Crystal record: Hf2FeCu3Al2 (P3m1)

This crystal was built from Hf2CoCu3Al2 (P3m1) by replacing Co by Fe.

Method
r2SCAN: meta-GGA DFT (our DFT code), gave the structure
HSE06: hybrid DFT (our DFT code), at the r2SCAN geometry
PBEsol: plane-wave DFT (our DFT code), relaxed for itself
PET-OMat-S: machine-learned potential, relaxed for itself

Computing times, on virtual CPUs of a shared Intel Xeon server
Method | k-points | One run
r2SCAN (our DFT code) | 11×11×5 | 2.4 min on 2 CPUs
r2SCAN (VASP) | 11×11×5 | not given
PBEsol (our DFT code) | 11×11×5 | 2 min on 2 CPUs
r2SCAN+rVV10 (our DFT code) | 11×11×5 | 3.3 min on 1 CPU
HSE06 (our DFT code) | 9×9×4 | 2.7 min on 8 CPUs
HISS (our DFT code) | 9×9×4 | 4.9 min on 8 CPUs
PET-OMat-S | n/a | under 1 s on 1 CPU
One run is the wall time to compute the 8-atom cell from scratch, at fixed geometry with those k-points, plus any analysis of its bands, orbitals and charges, which differs between methods.

The properties listed below are for a state with no moment on Fe. HSE06 tends to make a metal's bands too wide and its moments too large, so a GGA is often nearer to measurement. The density of states is a broadened average over interpolated bands, and can be 20% or more from the value at the Fermi level itself.

Structure
The crystal is trigonal (P3m1). Its primitive cell in POSCAR format:
Hf2FeCu3Al2
1.0
2.0687 3.5831 0
2.0687 -3.5831 0
0 0 -7.9985
Al Fe Cu Hf
2 1 3 2
Direct
0.6667 0.3333 0.26
0.6667 0.3333 0.7456
0 0 0.3267
0 0 0.657
0.3333 0.6667 0.1545
0.3333 0.6667 0.8323
0 0 0
0.3333 0.6667 0.485

Stability
At 0 K, PET-OMat-S finds no imaginary vibration in a supercell of 32 atoms.

Properties
Property | r2SCAN | HSE06 | PBEsol | PET-OMat-S
Formation energy (eV/atom) | −0.244 | n/a | −0.306 | −0.291
Volume per atom (Å³) | 14.82 | n/a | 14.63 | 15.05
Bulk modulus (GPa) | n/a | n/a | n/a | 132
Density of states at E_F (states/eV per atom) | 0.70 | 0.60 | 0.73 | n/a

It has no band gap in r2SCAN, and the states at the Fermi level are mainly Fe d and Hf d. It has none in HSE06 or HISS either.